Relaxed structures: SiS2

Biaxial strain was applied to SiS2 in the (100) plane. Positive strain is tensile. The atoms and the rest of the lattice relaxed, so that the only stress is the imposed one.

SiS2 (P21/c), +0.5% biaxial strain in the (100) plane, relaxed in PBE+D3(BJ):
{"group": "P2_1/c", "cell": {"a": 6.152, "b": 7.749, "c": 5.854, "beta": 104.11}, "sites": [["S", "4e", 0.2314, 0.6084, 0.5114], ["S", "4e", 0.2556, 0.1378, 0.495], ["Si", "4e", 0.1241, 0.1355, 0.12]]}

SiS2 (P21/c), +1% biaxial strain in the (100) plane, relaxed in PBE+D3(BJ):
{"group": "P2_1/c", "cell": {"a": 6.141, "b": 7.788, "c": 5.883, "beta": 104.19}, "sites": [["S", "4e", 0.2325, 0.6071, 0.5125], ["S", "4e", 0.2546, 0.1389, 0.4924], ["Si", "4e", 0.1234, 0.1358, 0.1186]]}

SiS2 (P21/c), +1.5% biaxial strain in the (100) plane, relaxed in PBE+D3(BJ):
{"group": "P2_1/c", "cell": {"a": 6.129, "b": 7.826, "c": 5.912, "beta": 104.23}, "sites": [["S", "4e", 0.2337, 0.6058, 0.5133], ["S", "4e", 0.2536, 0.1401, 0.4895], ["Si", "4e", 0.1228, 0.1361, 0.1169]]}

SiS2 (P21/c), +1.5% biaxial strain in the (100) plane, other dimensions held, relaxed in PBE+D3(BJ):
{"group": "P2_1/c", "cell": {"a": 6.168, "b": 7.826, "c": 5.912, "beta": 104.25}, "sites": [["S", "4e", 0.2321, 0.6061, 0.5131], ["S", "4e", 0.253, 0.1403, 0.4893], ["Si", "4e", 0.1225, 0.136, 0.1167]]}
